Relaxed structures: IrPt2Sn4

Films of IrPt2Sn4 were cut with (11-20) or (10-11) faces. Each has the bulk's composition, and bare surfaces. Indices refer to the conventional cell of the ordered crystal (R-3m). The in-plane lattice was held at the bulk's, and all atoms relaxed.

IrPt2Sn4 (R-3m), relaxed in PBEsol:
{"group": "R-3m", "cell": {"a": 4.231, "c": 28.121}, "sites": [["Ir", "3a", 0, 0, 0], ["Pt", "6c", 0, 0, 0.0972], ["Sn", "6c", 0, 0, 0.1998], ["Sn", "6c", 0, 0, 0.3766]]}

The (11-20) surface of IrPt2Sn4 (R-3m), 10.6 Å film, relaxed in r2SCAN:
35
Lattice="9.7438 0.0072 0 -1.8539 7.1136 0 0 0 21.4625" pbc="T T F"
Sn 3.439 2.107 6.238
Sn 4.451 5.014 6.238
Pt 6.13 2.98 6.596
Pt 1.76 4.141 6.596
Sn 8.14 1.034 6.691
Ir -0.927 3.557 6.748
Sn -0.25 6.087 6.691
Ir 0 0 8.607
Pt 2.71 0.668 8.567
Sn 5.376 1.462 8.567
Sn 2.514 5.659 8.567
Pt 5.179 6.453 8.567
Sn 0.645 2.661 8.654
Sn 7.245 4.46 8.654
Sn 8.257 0.886 10.731
Sn 3.337 2.125 10.731
Pt 6.133 2.855 10.731
Ir -0.927 3.557 10.731
Pt 1.757 4.266 10.731
Sn 4.553 4.996 10.731
Sn -0.367 6.234 10.731
Sn 0.645 2.661 12.808
Sn 7.245 4.46 12.808
Ir 0 0 12.856
Pt 2.71 0.668 12.895
Sn 5.376 1.462 12.896
Sn 2.514 5.659 12.896
Pt 5.179 6.453 12.895
Ir -0.927 3.557 14.714
Sn 8.14 1.034 14.772
Sn -0.25 6.087 14.772
Pt 6.13 2.98 14.866
Pt 1.76 4.141 14.866
Sn 3.439 2.107 15.225
Sn 4.451 5.014 15.225

The (11-20) surface of IrPt2Sn4 (R-3m), 10.6 Å film, relaxed in PBEsol:
35
Lattice="9.6868 0 0 -1.8482 7.0918 0 0 0 21.4625" pbc="T T F"
Sn 3.416 2.097 6.267
Sn 4.423 4.995 6.267
Pt 6.102 2.966 6.594
Pt 1.736 4.126 6.594
Sn 8.092 1.019 6.694
Ir -0.924 3.546 6.75
Sn -0.253 6.073 6.694
Ir 0 0 8.618
Pt 2.684 0.67 8.57
Sn 5.355 1.452 8.573
Sn 2.484 5.639 8.573
Pt 5.155 6.422 8.57
Sn 0.641 2.653 8.662
Sn 7.197 4.438 8.662
Sn 8.198 0.874 10.731
Sn 3.318 2.115 10.731
Pt 6.102 2.841 10.731
Ir -0.924 3.546 10.731
Pt 1.737 4.251 10.731
Sn 4.521 4.977 10.731
Sn -0.359 6.218 10.731
Ir 0 0 12.845
Sn 0.641 2.653 12.8
Sn 7.197 4.438 12.8
Pt 2.684 0.67 12.892
Sn 5.355 1.452 12.889
Sn 2.484 5.639 12.889
Pt 5.155 6.422 12.892
Ir -0.924 3.546 14.713
Sn 8.092 1.019 14.768
Sn -0.253 6.073 14.768
Pt 6.102 2.966 14.868
Pt 1.736 4.126 14.868
Sn 3.416 2.097 15.196
Sn 4.423 4.995 15.196

The (10-11) surface of IrPt2Sn4 (R-3m), 10.9 Å film, relaxed in r2SCAN:
21
Lattice="9.7438 0.0061 0 -0.927 4.1417 0 0 0 23.0039" pbc="T T F"
Sn 3.306 0.74 6.854
Sn 7.18 3.782 6.985
Pt 6.046 1.353 7.582
Ir 8.789 1.967 8.028
Pt 1.69 2.553 8.2
Sn 4.35 3.148 8.522
Sn 0.675 0.151 9.276
Sn 7.273 1.628 10.169
Sn 2.419 2.716 10.769
Pt 5.198 3.338 11.107
Ir 7.887 3.94 11.502
Pt 1.76 0.394 11.897
Sn 4.538 1.016 12.235
Sn -0.316 2.104 12.835
Sn 6.283 3.581 13.728
Sn 2.608 0.584 14.482
Pt 5.267 1.179 14.804
Ir 7.912 1.771 14.976
Pt 0.912 2.379 15.422
Sn 8.594 4.098 16.018
Sn 3.651 2.992 16.15

The (10-11) surface of IrPt2Sn4 (R-3m), 10.9 Å film, relaxed in PBEsol:
21
Lattice="9.6868 0 0 -0.9241 4.1291 0 0 0 23.0039" pbc="T T F"
Sn 3.292 0.737 6.883
Sn 7.139 3.766 6.998
Pt 6.02 1.347 7.586
Ir 8.747 1.958 8.031
Pt 1.676 2.543 8.198
Sn 4.33 3.137 8.54
Sn 0.676 0.151 9.285
Sn 7.228 1.618 10.167
Sn 2.399 2.705 10.769
Pt 5.176 3.326 11.107
Ir 7.839 3.922 11.502
Pt 1.738 0.389 11.897
Sn 4.515 1.011 12.235
Sn -0.314 2.098 12.837
Sn 6.239 3.564 13.719
Sn 2.584 0.578 14.463
Pt 5.238 1.172 14.806
Ir 7.854 1.758 14.973
Pt 0.894 2.368 15.418
Sn 8.538 4.079 16.006
Sn 3.623 2.979 16.121
